Tetragonal PtTa2O6 from first principles

PtTa2O6 was modelled from NiTa2O6 (P42/mnm) by replacing Ni by Pt.

Method
The geometry is from r2SCAN (VASP, 520 eV cutoff) under symmetry constraints. Values from the machine-learned potential PET-OMat-S follow a separate relaxation.

Computing times, on virtual CPUs of a shared Intel Xeon server
Method | k-points | One run
r2SCAN (VASP) | 7×7×4 | not given
r2SCAN (GPAW) | 7×7×4 | 5.8 min on 8 CPUs
rSCAN (VASP) | 7×7×4 | not given
PET-OMat-S | n/a | under 1 s on 1 CPU
One run is the wall time to compute the 18-atom cell from scratch, at fixed geometry with those k-points, plus any analysis of its bands, orbitals and charges, which differs between methods.

The density of states is a broadened average over interpolated bands, and can be 20% or more from the value at the Fermi level itself. A review of the runs doubts the band gap and density of states from r2SCAN (VASP) and rSCAN (VASP), as a missing or small moment may come from starting with too little spin, or none.

Properties
Formation energy (eV/atom): r2SCAN gives −2.288
Volume per atom (Å³): r2SCAN gives 12.05, PET-OMat-S gives 12.51
Bulk modulus (GPa): PET-OMat-S gives 183
Density of states within 0.4 eV of E_F (states/eV per atom): r2SCAN gives 0.43

It has no band gap in r2SCAN, and the states at the Fermi level are mainly Pt d.

Stability
At 0 K, PET-OMat-S finds no imaginary vibration in a supercell of 72 atoms.

Structure
The crystal is tetragonal (P42/mnm). Its primitive cell in extended XYZ format, in Å:
18
Lattice="4.8259 0 0 0 4.8259 0 0 0 9.3099" pbc="T T T"
O 1.516 1.516 0
O 3.31 3.31 0
O 0.897 3.929 4.655
O 3.929 0.897 4.655
O 1.391 1.391 2.941
O 3.435 3.435 6.369
O 1.022 3.803 7.596
O 3.803 1.022 1.714
O 3.435 3.435 2.941
O 1.391 1.391 6.369
O 3.803 1.022 7.596
O 1.022 3.803 1.714
Pt 0 0 0
Pt 2.413 2.413 4.655
Ta 0 0 3.088
Ta 0 0 6.222
Ta 2.413 2.413 7.743
Ta 2.413 2.413 1.567